CaMg3Ti4N8 (P1)

CaMg3Ti4N8 was modelled from ZnTiN2 (Pna21) by replacing Zn by Cd, then replacing 75% of the Cd by Mg in an ordered pattern, then replacing Cd by Ca.

Method
Structure relaxed by r2SCAN in the program VASP. Also run on that structure: the hybrid HSE06 (VASP). Relaxed separately: PBEsol (VASP).

Computing times, on virtual CPUs of a shared Intel Xeon server
Method | k-points | One run
r2SCAN (VASP) | 5×4×6 | not given
PBEsol (VASP) | 5×4×6 | not given
HSE06 (VASP) | 3×3×3 | not given
HSE06+BSE (VASP) | 4×4×5 | not given
PBEsol+DMFT (w2dynamics) | 8×6×6 | 22 min on 16 CPUs
One run is the wall time to compute the 16-atom cell from scratch, at fixed geometry with those k-points, plus any analysis of its bands, orbitals and charges, which differs between methods. The time of a method with +BSE in its name includes its semilocal bands and screening, but not the run whose gap it borrows. DMFT's k-points and times are for primitive cells, which can have fewer atoms, and one run covers its bands and all the iterations of its loop.

Structure
The crystal is triclinic (P1). Its primitive cell in POSCAR format:
CaMg3Ti4N8
1.0
5.8401 -0.0025 0.008
-0.003 6.9256 -0.0025
0.0071 -0.0019 5.1055
N Ti Mg Ca
8 4 3 1
Direct
0.066 0.612 0.6312
0.969 0.388 0.1335
0.4181 0.0934 0.1342
0.5668 0.8905 0.6288
0.0959 0.1377 0.5998
0.8975 0.8591 0.099
0.3916 0.6599 0.0997
0.599 0.3591 0.549
0.0783 0.6325 0.0068
0.9332 0.3728 0.5033
0.4184 0.1207 0.5029
0.5751 0.8749 0.0049
0.0831 0.1141 0.0147
0.9129 0.8768 0.5157
0.4109 0.6298 0.5113
0.584 0.3787 0.0242

Properties
Property | r2SCAN | HSE06 | PBEsol
Band gap (eV) | 2.80 | 3.57 | 2.42
Formation energy (eV/atom) | −1.553 | n/a | −1.409
Volume per atom (Å³) | 12.91 | n/a | 12.69
Harmonic-mean electron mass (m_e) | 1.033 | n/a | 0.939
Harmonic-mean hole mass (m_e) | 2.28 | n/a | n/a

In r2SCAN the gap is indirect; the valence edge is mainly N p; the conduction edge is mainly Ti d. Dynamical mean-field theory (PBEsol+DMFT in w2dynamics; U = 4.6 eV and J = 0.57 eV on Ti d; a static U of 6 eV on N p) describes the paramagnet at 600 K. Such results depend on U and J, and a gap is typically 0.6 eV off. The paramagnet is an insulator, whose states are 8% Ti d just below the gap and 86% just above. It has a gap of about 3.4 eV and no large unscreened d moment. Excitons were added by the Bethe-Salpeter equation (HSE06+BSE, in VASP), on r2SCAN bands moved rigidly to the gap of HSE06. In tests, such excitons' binding energies lay 10 to 90% above those of published calculations. The ions are held still. In a polar crystal their screening weakens the real binding, at times severalfold if it is well under 1 eV. The equation's k-mesh and limited bands can put its refractive index 5% off, or 10% near the absorption edge. HSE06's gap is often 1 to 3 eV too narrow in a wide-gap crystal, and about 1 eV in a thin film, which puts the excitons too low by as much, and an index up to 15% too high. In HSE06+BSE, the lowest direct exciton's binding energy is 0.44 eV, the lowest bright exciton's energy is 3.34 eV and the mean refractive index at 589 nm is 2.70. The binding energy counts from the smallest direct gap, and that exciton is bright.

Stability
At 0 K, the machine-learned potential PET-MAD-S 1.6 finds no imaginary vibration in a supercell of 32 atoms.